Relaxed structures: PbSnSeTe

One point defect at a time was put into PbSnSeTe: Sn vacancy; Te-on-Sn antisite; Pb-on-Sn antisite. The perfect cell has 32 atoms. Its lattice was held, and the atoms relaxed.

PbSnSeTe (P2/m), relaxed in r2SCAN:
{"group": "P2/m", "cell": {"a": 7.681, "b": 4.436, "c": 7.695, "beta": 109.42}, "sites": [["Pb", "2m", 0.2322, 0, 0.2446], ["Se", "1b", 0, 0.5, 0], ["Se", "1c", 0, 0, 0.5], ["Sn", "2n", 0.2359, 0.5, 0.7449], ["Te", "1d", 0.5, 0, 0], ["Te", "1h", 0.5, 0.5, 0.5]]}

PbSnSeTe (P2/m), relaxed in PBEsol:
{"group": "P2/m", "cell": {"a": 7.584, "b": 4.381, "c": 7.588, "beta": 109.47}, "sites": [["Pb", "2m", 0.2323, 0, 0.2445], ["Se", "1b", 0, 0.5, 0], ["Se", "1c", 0, 0, 0.5], ["Sn", "2n", 0.2345, 0.5, 0.7447], ["Te", "1d", 0.5, 0, 0], ["Te", "1h", 0.5, 0.5, 0.5]]}

A neutral Sn vacancy in PbSnSeTe (P2/m), 32-atom cell, relaxed in r2SCAN:
31
Lattice="0 -8.8716 0 5.1168 -4.4358 7.2614 -10.2455 0 7.2479" pbc="T T T"
Pb 1.118 -8.826 1.796
Pb 1.118 -4.481 1.796
Sn -2.527 -2.218 2.015
Se -1.25 -9.183 3.612
Te -5.028 -6.654 3.593
Te 2.528 -6.654 3.626
Se -1.25 -4.124 3.612
Te -5.023 -2.218 3.661
Sn -0.211 -2.218 5.407
Pb -3.642 -8.781 5.519
Pb -3.642 -4.526 5.519
Se -2.395 -11.09 7.166
Te 1.286 -8.92 7.241
Te 1.286 -4.388 7.241
Se -10.123 -2.218 7.174
Te -6.314 -8.87 7.295
Te -6.314 -4.438 7.295
Se -2.638 -6.654 7.398
Sn 2.408 -11.09 8.921
Pb -1.405 -8.811 9.048
Pb -1.405 -4.496 9.048
Sn -5.197 -2.218 9.021
Sn -5.135 -6.654 9.091
Te -7.617 -2.218 10.818
Se -3.751 -8.852 11.008
Se -3.751 -4.455 11.008
Sn -2.82 -11.09 12.584
Pb -6.36 -8.825 12.717
Sn -2.782 -6.654 12.677
Pb -6.36 -4.482 12.717
Se -4.999 -11.09 14.37

A neutral Sn vacancy in PbSnSeTe (P2/m), 32-atom cell, relaxed in PBEsol:
31
Lattice="0 -8.7619 0 5.0508 -4.3809 7.1578 -10.118 0 7.1477" pbc="T T T"
Pb 1.132 -8.719 1.793
Pb 1.132 -4.424 1.793
Sn -2.421 -2.19 1.878
Se -1.272 -8.996 3.535
Se -1.272 -4.147 3.535
Te -5.042 -6.571 3.569
Te 2.517 -6.571 3.612
Te -5.022 -2.19 3.614
Sn -0.15 -2.19 5.287
Pb -3.611 -8.699 5.408
Pb -3.611 -4.444 5.408
Se -2.471 -10.952 7.122
Te 1.265 -8.792 7.14
Te 1.265 -4.35 7.14
Te -6.29 -8.762 7.165
Te -6.29 -4.38 7.165
Se -10.08 -2.19 7.17
Se -2.656 -6.571 7.286
Sn 2.472 -10.952 8.82
Sn -4.993 -10.952 8.937
Pb -1.371 -8.717 8.881
Pb -1.371 -4.426 8.881
Sn -5.028 -6.571 9
Te -7.553 -10.952 10.711
Se -3.759 -8.758 10.774
Se -3.759 -4.385 10.774
Sn -2.702 -10.952 12.44
Sn -2.65 -6.571 12.491
Pb -6.239 -8.728 12.562
Pb -6.239 -4.414 12.562
Se -5.015 -10.952 14.259

A neutral Te-on-Sn antisite in PbSnSeTe (P2/m), 32-atom cell, relaxed in r2SCAN:
32
Lattice="0 -8.8716 0 5.1168 -4.4358 7.2614 -10.2455 0 7.2479" pbc="T T T"
Pb 1.156 -8.87 1.809
Pb 1.156 -4.437 1.809
Sn -2.498 -2.218 1.96
Se -1.388 -8.91 3.368
Se -1.388 -4.397 3.368
Te 2.529 -6.654 3.643
Te -5.025 -2.218 3.595
Pb -3.672 -8.825 5.54
Te -0.15 -6.654 5.505
Pb -3.672 -4.482 5.54
Sn -0.128 -2.218 5.524
Sn -7.761 -6.654 5.558
Sn -7.747 -2.218 5.557
Te -6.402 -8.874 7.163
Te 1.283 -8.915 7.189
Te -6.402 -4.433 7.163
Te 1.283 -4.392 7.189
Se -2.43 -2.218 7.157
Se -2.849 -6.654 7.496
Sn 2.5 -11.09 9.093
Pb -1.418 -8.84 9.086
Pb -1.418 -4.468 9.086
Sn -5.024 -11.09 9.254
Sn -5.048 -6.654 9.273
Te 0.072 -11.09 10.82
Se -3.882 -8.896 10.767
Se -3.882 -4.411 10.767
Te -7.601 -2.218 10.811
Pb -6.255 -8.865 12.748
Pb -6.255 -4.442 12.748
Se -4.994 -11.09 14.399
Se -4.996 -6.654 14.41

A neutral Te-on-Sn antisite in PbSnSeTe (P2/m), 32-atom cell, relaxed in PBEsol:
32
Lattice="0 -8.7619 0 5.0508 -4.3809 7.1578 -10.118 0 7.1477" pbc="T T T"
Pb 1.156 -8.763 1.74
Pb 1.156 -4.38 1.74
Sn -2.417 -2.19 1.859
Se -1.327 -8.825 3.417
Se -1.327 -4.317 3.417
Te -5.009 -6.571 3.554
Te 2.474 -6.571 3.608
Te -4.995 -2.19 3.594
Sn -0.135 -2.19 5.316
Pb -3.621 -8.726 5.441
Te -0.186 -6.571 5.368
Pb -3.621 -4.416 5.441
Se -2.473 -10.952 7.134
Te -6.297 -8.771 7.128
Te 1.248 -8.781 7.111
Te -6.297 -4.372 7.128
Te 1.248 -4.362 7.111
Se -2.757 -6.571 7.372
Sn 2.541 -10.952 8.89
Pb -1.385 -8.744 8.943
Pb -1.385 -4.399 8.943
Sn -4.938 -10.952 9.024
Sn -5.013 -6.571 9.086
Se -3.784 -8.795 10.723
Se -3.784 -4.348 10.723
Te -7.563 -2.19 10.698
Sn -2.617 -10.952 12.524
Pb -6.191 -8.758 12.549
Sn -2.604 -6.571 12.535
Pb -6.191 -4.384 12.549
Se -5.024 -10.952 14.255
Se -5.027 -6.571 14.272

A neutral Pb-on-Sn antisite in PbSnSeTe (P2/m), 32-atom cell, relaxed in r2SCAN:
32
Lattice="0 -8.8716 0 5.1168 -4.4358 7.2614 -10.2455 0 7.2479" pbc="T T T"
Pb 1.106 -8.876 1.756
Pb 1.106 -4.431 1.756
Te -5.04 -6.654 3.601
Te -5.05 -2.218 3.598
Se -1.209 -8.941 3.707
Se -1.209 -4.367 3.707
Pb -0.191 -6.654 5.373
Sn -0.227 -2.218 5.363
Pb -3.753 -8.875 5.474
Pb -3.753 -4.433 5.474
Se -2.435 -11.09 7.186
Se -10.121 -6.654 7.16
Se -10.125 -2.218 7.171
Te -6.328 -8.874 7.323
Te 1.354 -8.887 7.338
Se -2.518 -6.654 7.267
Te -6.328 -4.434 7.323
Te 1.354 -4.42 7.338
Pb -1.456 -8.873 9.034
Sn -5.142 -6.654 9.043
Pb -1.456 -4.435 9.034
Sn 2.511 -11.09 9.095
Sn 2.52 -6.654 9.089
Sn -5.173 -2.218 9.06
Te -7.627 -6.654 10.838
Te -7.619 -2.218 10.833
Se -3.748 -8.868 11.012
Se -3.748 -4.439 11.012
Sn -2.794 -11.09 12.628
Sn -2.79 -6.654 12.622
Pb -6.33 -8.873 12.714
Pb -6.33 -4.435 12.714

A neutral Pb-on-Sn antisite in PbSnSeTe (P2/m), 32-atom cell, relaxed in PBEsol:
32
Lattice="0 -8.7619 0 5.0508 -4.3809 7.1578 -10.118 0 7.1477" pbc="T T T"
Pb 1.143 -8.765 1.748
Pb 1.143 -4.378 1.748
Sn -2.414 -6.571 1.84
Sn -2.437 -2.19 1.807
Se -1.281 -8.81 3.557
Te -5.056 -6.571 3.578
Se -1.281 -4.333 3.557
Pb -0.112 -6.571 5.328
Sn -0.113 -2.19 5.321
Pb -3.681 -8.766 5.403
Pb -3.681 -4.376 5.403
Te -6.325 -8.765 7.15
Se -10.113 -6.571 7.146
Te -6.325 -4.378 7.15
Se -10.115 -2.19 7.145
Te 1.274 -8.799 7.176
Se -2.571 -6.571 7.181
Te 1.274 -4.344 7.176
Se -2.533 -2.19 7.153
Pb -1.392 -8.766 8.906
Pb -1.392 -4.377 8.906
Sn -4.96 -10.952 8.978
Sn -4.954 -6.571 8.975
Se -3.797 -8.766 10.731
Te -7.565 -6.571 10.707
Te -0.011 -6.571 10.732
Se -3.797 -4.376 10.731
Te -7.59 -2.19 10.725
Sn -2.642 -10.952 12.481
Sn -2.642 -6.571 12.48
Pb -6.208 -8.763 12.554
Pb -6.208 -4.379 12.554
